Relaxed structures: PbGe5Si2

In PbGe5Si2, a fraction x of the Si atoms was replaced by C. Every composition used one cell of 8 atoms with 2 of these sites, and the atoms and the lattice relaxed.

PbGe5Si2 (Pmm2), relaxed in HISS+SOC:
{"group": "Pmm2", "cell": {"a": 4.046, "b": 8.081, "c": 5.729}, "sites": [["Ge", "1c", 0.5, 0, 0.2317], ["Ge", "2g", 0, 0.2319, 0.741], ["Ge", "2h", 0.5, 0.2424, 0.4978], ["Pb", "1b", 0, 0.5, 0.0079], ["Si", "1a", 0, 0, 0.996], ["Si", "1d", 0.5, 0.5, 0.2869]]}

PbGe5SiC (Pmm2), relaxed in PBEsol:
{"group": "Pmm2", "cell": {"a": 3.849, "b": 7.907, "c": 5.495}, "sites": [["C", "1a", 0, 0, 0.988], ["Ge", "1c", 0.5, 0, 0.1741], ["Ge", "2g", 0, 0.1985, 0.7634], ["Ge", "2h", 0.5, 0.2229, 0.4935], ["Pb", "1b", 0, 0.5, 0.9998], ["Si", "1d", 0.5, 0.5, 0.3244]]}

PbGe5SiC (Pmm2), relaxed in HSE06:
{"group": "Pmm2", "cell": {"a": 3.871, "b": 7.886, "c": 5.496}, "sites": [["C", "1a", 0, 0, 0.9871], ["Ge", "1c", 0.5, 0, 0.1759], ["Ge", "2g", 0, 0.1998, 0.7634], ["Ge", "2h", 0.5, 0.2243, 0.4945], ["Pb", "1b", 0, 0.5, 0.0022], ["Si", "1d", 0.5, 0.5, 0.3191]]}

PbGe5SiC (Pmm2), relaxed in HISS+SOC:
{"group": "Pmm2", "cell": {"a": 3.85, "b": 7.815, "c": 5.448}, "sites": [["C", "1a", 0, 0, 0.986], ["Ge", "1c", 0.5, 0, 0.1798], ["Ge", "2g", 0, 0.2014, 0.7629], ["Ge", "2h", 0.5, 0.2258, 0.4955], ["Pb", "1b", 0, 0.5, 0.004], ["Si", "1d", 0.5, 0.5, 0.3134]]}

PbGe5C2 (Pmm2), relaxed in PBEsol:
{"group": "Pmm2", "cell": {"a": 3.731, "b": 7.462, "c": 5.346}, "sites": [["C", "1a", 0, 0, 0.9715], ["C", "1d", 0.5, 0.5, 0.3188], ["Ge", "1c", 0.5, 0, 0.1749], ["Ge", "2g", 0, 0.2163, 0.7593], ["Ge", "2h", 0.5, 0.2599, 0.4778], ["Pb", "1b", 0, 0.5, 0.0606]]}

PbGe5C2 (Pmm2), relaxed in HSE06:
{"group": "Pmm2", "cell": {"a": 3.735, "b": 7.466, "c": 5.335}, "sites": [["C", "1a", 0, 0, 0.9713], ["C", "1d", 0.5, 0.5, 0.3156], ["Ge", "1c", 0.5, 0, 0.1771], ["Ge", "2g", 0, 0.2168, 0.7593], ["Ge", "2h", 0.5, 0.2608, 0.4787], ["Pb", "1b", 0, 0.5, 0.0601]]}

PbGe5C2 (Pmm2), relaxed in HISS+SOC:
{"group": "Pmm2", "cell": {"a": 3.704, "b": 7.4, "c": 5.286}, "sites": [["C", "1a", 0, 0, 0.9718], ["C", "1d", 0.5, 0.5, 0.3136], ["Ge", "1c", 0.5, 0, 0.1785], ["Ge", "2g", 0, 0.2176, 0.7593], ["Ge", "2h", 0.5, 0.2607, 0.479], ["Pb", "1b", 0, 0.5, 0.0594]]}
